Relaxed structures: Pd3PtAg2S6

Hydrostatic pressure was applied to Pd3PtAg2S6. The atoms and the lattice relaxed at each pressure.

Pd3PtAg2S6 (P-3m1), relaxed in B1WC (VASP):
{"group": "P-3m1", "cell": {"a": 6.949, "c": 5.126}, "sites": [["Ag", "2d", "1/3", "2/3", 0.3819], ["Pd", "3e", 0, 0.5, 0], ["Pt", "1a", 0, 0, 0], ["S", "6i", 0.1721, 0.3441, 0.7671]]}

Pd3PtAg2S6 (P-3m1), relaxed in WC (SIESTA):
{"group": "P-3m1", "cell": {"a": 6.968, "c": 5.051}, "sites": [["Ag", "2d", "1/3", "2/3", 0.3773], ["Pd", "3e", 0, 0.5, 0], ["Pt", "1a", 0, 0, 0], ["S", "6i", 0.1719, 0.3438, 0.758]]}

Pd3PtAg2S6 (P-3m1), at 4 GPa, relaxed in HSE06 (our DFT code):
{"group": "P-3m1", "cell": {"a": 6.916, "c": 5.147}, "sites": [["Ag", "2d", "1/3", "2/3", 0.3844], ["Pd", "3e", 0, 0.5, 0], ["Pt", "1a", 0, 0, 0], ["S", "6i", 0.1714, 0.3428, 0.7658]]}

Pd3PtAg2S6 (P-3m1), at 4 GPa, relaxed in PBEsol (our DFT code):
{"group": "P-3m1", "cell": {"a": 6.922, "c": 4.897}, "sites": [["Ag", "2d", "1/3", "2/3", 0.3796], ["Pd", "3e", 0, 0.5, 0], ["Pt", "1a", 0, 0, 0], ["S", "6i", 0.1722, 0.3443, 0.7538]]}

Pd3PtAg2S6 (P-3m1), at 4 GPa, relaxed in r2SCAN (our DFT code):
{"group": "P-3m1", "cell": {"a": 6.956, "c": 5.048}, "sites": [["Ag", "2d", "1/3", "2/3", 0.3787], ["Pd", "3e", 0, 0.5, 0], ["Pt", "1a", 0, 0, 0], ["S", "6i", 0.1717, 0.3435, 0.7594]]}

Pd3PtAg2S6 (P-3m1), at 4 GPa, relaxed in r2SCAN+SOC (our DFT code):
{"group": "P-3m1", "cell": {"a": 6.953, "c": 5.053}, "sites": [["Ag", "2d", "1/3", "2/3", 0.3785], ["Pd", "3e", 0, 0.5, 0], ["Pt", "1a", 0, 0, 0], ["S", "6i", 0.1717, 0.3435, 0.7592]]}

Pd3PtAg2S6 (P-3m1), at 4 GPa, relaxed in B1WC (VASP):
{"group": "P-3m1", "cell": {"a": 6.88, "c": 4.983}, "sites": [["Ag", "2d", "1/3", "2/3", 0.3808], ["Pd", "3e", 0, 0.5, 0], ["Pt", "1a", 0, 0, 0], ["S", "6i", 0.1718, 0.3435, 0.7582]]}

Pd3PtAg2S6 (P-3m1), at 8 GPa, relaxed in HSE06 (our DFT code):
{"group": "P-3m1", "cell": {"a": 6.852, "c": 5.018}, "sites": [["Ag", "2d", "1/3", "2/3", 0.3829], ["Pd", "3e", 0, 0.5, 0], ["Pt", "1a", 0, 0, 0], ["S", "6i", 0.1712, 0.3423, 0.758]]}

Pd3PtAg2S6 (P-3m1), at 8 GPa, relaxed in PBEsol (our DFT code):
{"group": "P-3m1", "cell": {"a": 6.861, "c": 4.802}, "sites": [["Ag", "2d", "1/3", "2/3", 0.3787], ["Pd", "3e", 0, 0.5, 0], ["Pt", "1a", 0, 0, 0], ["S", "6i", 0.1717, 0.3434, 0.7469]]}

Pd3PtAg2S6 (P-3m1), at 8 GPa, relaxed in r2SCAN (our DFT code):
{"group": "P-3m1", "cell": {"a": 6.895, "c": 4.937}, "sites": [["Ag", "2d", "1/3", "2/3", 0.378], ["Pd", "3e", 0, 0.5, 0], ["Pt", "1a", 0, 0, 0], ["S", "6i", 0.1715, 0.3429, 0.7525]]}

Pd3PtAg2S6 (P-3m1), at 8 GPa, relaxed in r2SCAN+SOC (our DFT code):
{"group": "P-3m1", "cell": {"a": 6.891, "c": 4.942}, "sites": [["Ag", "2d", "1/3", "2/3", 0.3778], ["Pd", "3e", 0, 0.5, 0], ["Pt", "1a", 0, 0, 0], ["S", "6i", 0.1714, 0.3429, 0.7524]]}

Pd3PtAg2S6 (P-3m1), at 8 GPa, relaxed in B1WC (VASP):
{"group": "P-3m1", "cell": {"a": 6.821, "c": 4.882}, "sites": [["Ag", "2d", "1/3", "2/3", 0.3798], ["Pd", "3e", 0, 0.5, 0], ["Pt", "1a", 0, 0, 0], ["S", "6i", 0.1714, 0.3429, 0.7515]]}

Pd3PtAg2S6 (P-3m1), at 16 GPa, relaxed in HSE06 (our DFT code):
{"group": "P-3m1", "cell": {"a": 6.747, "c": 4.847}, "sites": [["Ag", "2d", "1/3", "2/3", 0.3807], ["Pd", "3e", 0, 0.5, 0], ["Pt", "1a", 0, 0, 0], ["S", "6i", 0.1707, 0.3414, 0.7468]]}

Pd3PtAg2S6 (P-3m1), at 16 GPa, relaxed in PBEsol (our DFT code):
{"group": "P-3m1", "cell": {"a": 6.743, "c": 4.677}, "sites": [["Ag", "2d", "1/3", "2/3", 0.3766], ["Pd", "3e", 0, 0.5, 0], ["Pt", "1a", 0, 0, 0], ["S", "6i", 0.1709, 0.3419, 0.7351]]}

Pd3PtAg2S6 (P-3m1), at 16 GPa, relaxed in r2SCAN (our DFT code):
{"group": "P-3m1", "cell": {"a": 6.793, "c": 4.783}, "sites": [["Ag", "2d", "1/3", "2/3", 0.3767], ["Pd", "3e", 0, 0.5, 0], ["Pt", "1a", 0, 0, 0], ["S", "6i", 0.1709, 0.3419, 0.7425]]}

Pd3PtAg2S6 (P-3m1), at 16 GPa, relaxed in r2SCAN+SOC (our DFT code):
{"group": "P-3m1", "cell": {"a": 6.788, "c": 4.79}, "sites": [["Ag", "2d", "1/3", "2/3", 0.3766], ["Pd", "3e", 0, 0.5, 0], ["Pt", "1a", 0, 0, 0], ["S", "6i", 0.1709, 0.3419, 0.7423]]}

Pd3PtAg2S6 (P-3m1), at 16 GPa, relaxed in B1WC (VASP):
{"group": "P-3m1", "cell": {"a": 6.722, "c": 4.743}, "sites": [["Ag", "2d", "1/3", "2/3", 0.3782], ["Pd", "3e", 0, 0.5, 0], ["Pt", "1a", 0, 0, 0], ["S", "6i", 0.1709, 0.3418, 0.7415]]}

Pd3PtAg2S6 (P-3m1), at 16 GPa, relaxed in WC (SIESTA):
{"group": "P-3m1", "cell": {"a": 6.731, "c": 4.716}, "sites": [["Ag", "2d", "1/3", "2/3", 0.3739], ["Pd", "3e", 0, 0.5, 0], ["Pt", "1a", 0, 0, 0], ["S", "6i", 0.1704, 0.3407, 0.7326]]}
